Relaxed structures: LuVO4

Films of LuVO4 with (001) faces were cut to different thicknesses. Each has the bulk's composition, and bare surfaces. Indices refer to the conventional cell of the ordered crystal (I41/a). The in-plane lattice was held at the bulk's, and all atoms relaxed.

The (001) surface of LuVO4 (I41/a), 5.5 Å film, relaxed in r2SCAN (VASP):
12
Lattice="4.983 0 0 0 4.983 0 0 0 17.5301" pbc="T T F"
O 3.375 1.156 6.498
O 1.608 3.827 6.498
V 2.491 0 7.369
Lu 0 2.491 7.509
O 1.211 0.855 8.244
O 3.772 4.128 8.244
O 3.772 1.636 9.286
O 1.211 3.347 9.286
Lu 0 0 10.021
V 2.491 2.491 10.161
O 1.608 1.335 11.032
O 3.375 3.647 11.032

The (001) surface of LuVO4 (I41/a), 8.2 Å film, relaxed in r2SCAN (VASP):
18
Lattice="4.983 0 0 0 4.983 0 0 0 20.2686" pbc="T T F"
O 3.373 1.167 6.492
O 1.61 3.816 6.492
V 2.491 0 7.361
Lu 0 2.491 7.485
O 1.212 0.834 8.25
O 3.771 4.149 8.25
O 3.762 1.704 9.263
O 1.221 3.279 9.263
Lu 0 0 10.134
V 2.491 2.491 10.134
O 1.704 1.221 11.006
O 3.279 3.762 11.006
O 4.149 1.212 12.019
O 0.834 3.771 12.019
Lu 2.491 0 12.783
V 0 2.491 12.908
O 1.167 1.61 13.776
O 3.816 3.373 13.776

The (001) surface of LuVO4 (I41/a), 11.0 Å film, relaxed in r2SCAN (VASP):
24
Lattice="4.983 0 0 0 4.983 0 0 0 23.007" pbc="T T F"
O 3.374 1.165 6.476
O 1.609 3.818 6.476
V 2.491 0 7.345
Lu 0 2.491 7.469
O 1.215 0.834 8.238
O 3.768 4.149 8.238
O 3.775 1.707 9.25
O 1.208 3.276 9.25
Lu 0 0 10.108
V 2.491 2.491 10.118
O 1.743 1.223 11.014
O 3.24 3.76 11.014
O 4.235 1.223 11.993
O 0.748 3.76 11.993
Lu 2.491 0 12.899
V 0 2.491 12.889
O 1.283 1.707 13.757
O 3.7 3.276 13.757
O 3.706 0.834 14.769
O 1.277 4.149 14.769
Lu 2.491 2.491 15.538
V 0 0 15.662
O 0.882 1.165 16.531
O 4.101 3.818 16.531
